Relaxed structures: Sr2ZrTiO6

Hydrostatic pressure was applied to Sr2ZrTiO6. The atoms and the lattice relaxed at each pressure.

Sr2ZrTiO6 (I4/m), at 1.5 GPa, relaxed in PBEsol (VASP):
{"group": "I4/m", "cell": {"a": 5.6, "c": 8.067}, "sites": [["O", "4e", 0, 0, 0.243], ["O", "8h", 0.1959, 0.7111, 0], ["Sr", "4d", 0, 0.5, 0.25], ["Ti", "2a", 0, 0, 0], ["Zr", "2b", 0, 0, 0.5]]}

Sr2ZrTiO6 (I4/m), at 3 GPa, relaxed in PBEsol (VASP):
{"group": "I4/m", "cell": {"a": 5.581, "c": 8.051}, "sites": [["O", "4e", 0, 0, 0.243], ["O", "8h", 0.1948, 0.7102, 0], ["Sr", "4d", 0, 0.5, 0.25], ["Ti", "2a", 0, 0, 0], ["Zr", "2b", 0, 0, 0.5]]}

Sr2ZrTiO6 (I4/m), at 6 GPa, relaxed in PBEsol (VASP):
{"group": "I4/m", "cell": {"a": 5.547, "c": 8.021}, "sites": [["O", "4e", 0, 0, 0.243], ["O", "8h", 0.1928, 0.7084, 0], ["Sr", "4d", 0, 0.5, 0.25], ["Ti", "2a", 0, 0, 0], ["Zr", "2b", 0, 0, 0.5]]}
